Relaxed structures: InBSb2

Films of InBSb2 with (11-20) faces were cut to different thicknesses. Each has the bulk's composition, and bare surfaces. Indices refer to the conventional cell of the ordered crystal (P3m1). The in-plane lattice was held at the bulk's, and all atoms relaxed.

InBSb2 (P3m1), relaxed in BEEF-vdW (VASP):
{"group": "P3m1", "cell": {"a": 4.151, "c": 7.255}, "sites": [["B", "1a", 0, 0, 0.0057], ["In", "1b", "1/3", "2/3", 0.5173], ["Sb", "1a", 0, 0, 0.3245], ["Sb", "1b", "1/3", "2/3", 0.9125]]}

The (11-20) surface of InBSb2 (P3m1), 4.0 Å film, relaxed in r2SCAN (VASP):
8
Lattice="7.1168 0 0 0 7.1241 0 0 0 15.0231" pbc="T T F"
Sb 4.929 5.769 5.972
Sb 0.71 3.692 6.718
B 6.854 5.679 7.102
In 3.449 3.859 7.384
In 3.449 0.296 7.64
B 6.854 2.117 7.921
Sb 0.71 0.129 8.305
Sb 4.929 2.207 9.051

The (11-20) surface of InBSb2 (P3m1), 4.0 Å film, relaxed in BEEF-vdW (VASP):
8
Lattice="7.2562 0 0 0 7.1882 0 0 0 15.0231" pbc="T T F"
Sb 5.059 5.811 5.923
Sb 0.7 3.722 6.681
B 6.983 5.734 7.093
In 3.511 3.901 7.414
In 3.511 0.307 7.609
B 6.983 2.14 7.93
Sb 0.7 0.128 8.342
Sb 5.059 2.217 9.1

The (11-20) surface of InBSb2 (P3m1), 6.1 Å film, relaxed in r2SCAN (VASP):
12
Lattice="7.1168 0 0 0 7.1241 0 0 0 17.0462" pbc="T T F"
Sb 5.037 6.209 6.13
In 3.549 3.961 6.673
Sb 0.698 3.67 7.021
B 6.566 5.494 7.671
Sb 0.794 0.063 8.523
B 7.022 2.116 8.523
Sb 4.756 2.224 8.523
In 3.554 6.8 8.523
B 6.566 5.494 9.375
Sb 0.698 3.67 10.025
In 3.549 3.961 10.373
Sb 5.037 6.209 10.917

The (11-20) surface of InBSb2 (P3m1), 6.1 Å film, relaxed in BEEF-vdW (VASP):
12
Lattice="7.2562 0 0 0 7.1882 0 0 0 17.0462" pbc="T T F"
Sb 5.182 6.304 6.115
In 3.637 3.961 6.558
Sb 0.683 3.711 6.997
B 6.681 5.551 7.674
Sb 0.79 0.081 8.523
Sb 4.858 2.228 8.523
B 7.144 2.155 8.523
In 3.605 6.8 8.523
B 6.681 5.551 9.372
Sb 0.683 3.711 10.049
In 3.637 3.961 10.488
Sb 5.182 6.304 10.931

The (11-20) surface of InBSb2 (P3m1), 8.1 Å film, relaxed in r2SCAN (VASP):
16
Lattice="7.1168 0 0 0 7.1241 0 0 0 19.0693" pbc="T T F"
Sb 4.975 6.061 5.843
Sb 0.574 3.558 6.687
In 3.404 3.969 6.796
B 6.809 5.638 7.061
In 3.569 6.988 8.158
Sb 0.675 7.11 8.519
Sb 4.777 2.343 8.588
B 7.102 2.328 8.622
B 7.102 5.891 10.447
Sb 4.777 5.905 10.481
Sb 0.675 3.548 10.551
In 3.569 3.426 10.911
B 6.809 2.076 12.008
In 3.404 0.407 12.273
Sb 0.574 7.12 12.382
Sb 4.975 2.499 13.226

The (11-20) surface of InBSb2 (P3m1), 8.1 Å film, relaxed in BEEF-vdW (VASP):
16
Lattice="7.2562 0 0 0 7.1882 0 0 0 19.0693" pbc="T T F"
Sb 5.126 6.126 5.761
Sb 0.539 3.58 6.642
In 3.471 3.99 6.698
B 6.939 5.69 7.035
In 3.647 7.049 8.113
Sb 0.671 7.167 8.516
Sb 4.885 2.381 8.583
B 7.23 2.355 8.61
B 7.23 5.949 10.459
Sb 4.885 5.975 10.486
Sb 0.671 3.573 10.554
In 3.647 3.455 10.956
B 6.939 2.096 12.035
In 3.471 0.396 12.372
Sb 0.539 7.174 12.427
Sb 5.126 2.532 13.309
